Relaxed structures: Hf4ZrS9Te

In Hf4ZrS9Te, every Zr atom was replaced by V, Nb, Sn or Ta. Each began in the structure of Hf4ZrS9Te, and the atoms and the lattice relaxed within its symmetry.

Hf4ZrS9Te (P3m1), relaxed in rev-vdW-DF2 (VASP):
{"group": "P3m1", "cell": {"a": 3.643, "c": 29.698}, "sites": [["Hf", "1a", 0, 0, 0.1878], ["Hf", "1a", 0, 0, 0.4082], ["Hf", "1a", 0, 0, 0.6036], ["Hf", "1a", 0, 0, 0.7991], ["S", "1b", "1/3", "2/3", 0.0443], ["S", "1b", "1/3", "2/3", 0.4565], ["S", "1b", "1/3", "2/3", 0.652], ["S", "1b", "1/3", "2/3", 0.8475], ["S", "1c", "2/3", "1/3", 0.1418], ["S", "1c", "2/3", "1/3", 0.3593], ["S", "1c", "2/3", "1/3", 0.5551], ["S", "1c", "2/3", "1/3", 0.7506], ["S", "1c", "2/3", "1/3", 0.9454], ["Te", "1b", "1/3", "2/3", 0.2542], ["Zr", "1a", 0, 0, 0.9947]]}

Hf4VS9Te (P3m1), held on the lattice of Hf4ZrS9Te, spin-polarized, relaxed in rev-vdW-DF2 (VASP):
{"group": "P3m1", "cell": {"a": 3.643, "c": 29.699}, "sites": [["Hf", "1a", 0, 0, 0.1813], ["Hf", "1a", 0, 0, 0.4062], ["Hf", "1a", 0, 0, 0.6056], ["Hf", "1a", 0, 0, 0.805], ["S", "1b", "1/3", "2/3", 0.0381], ["S", "1b", "1/3", "2/3", 0.4546], ["S", "1b", "1/3", "2/3", 0.6541], ["S", "1b", "1/3", "2/3", 0.8534], ["S", "1c", "2/3", "1/3", 0.1356], ["S", "1c", "2/3", "1/3", 0.3572], ["S", "1c", "2/3", "1/3", 0.5569], ["S", "1c", "2/3", "1/3", 0.7562], ["S", "1c", "2/3", "1/3", 0.9529], ["Te", "1b", "1/3", "2/3", 0.248], ["V", "1a", 0, 0, 0.995]]}
